Relaxed structures: In2GaAlN4

In In2GaAlN4, every Ga atom was replaced by B or Sb. Each began in the structure of In2GaAlN4, and the atoms and the lattice relaxed within its symmetry.

In2BAlN4 (I-4), relaxed in PBEsol (VASP):
{"group": "I-4", "cell": {"a": 4.564, "c": 8.534}, "sites": [["Al", "2c", 0, 0.5, 0.25], ["B", "2a", 0, 0, 0], ["In", "2b", 0, 0, 0.5], ["In", "2d", 0, 0.5, 0.75], ["N", "8g", 0.1722, 0.2212, 0.1138]]}

In2SbAlN4 (I-4), held on the lattice of In2GaAlN4, relaxed in PBEsol (VASP):
{"group": "I-4", "cell": {"a": 4.732, "c": 9.28}, "sites": [["Al", "2c", 0, 0.5, 0.25], ["In", "2b", 0, 0, 0.5], ["In", "2d", 0, 0.5, 0.75], ["N", "8g", 0.2205, 0.7324, 0.3617], ["Sb", "2a", 0, 0, 0]]}
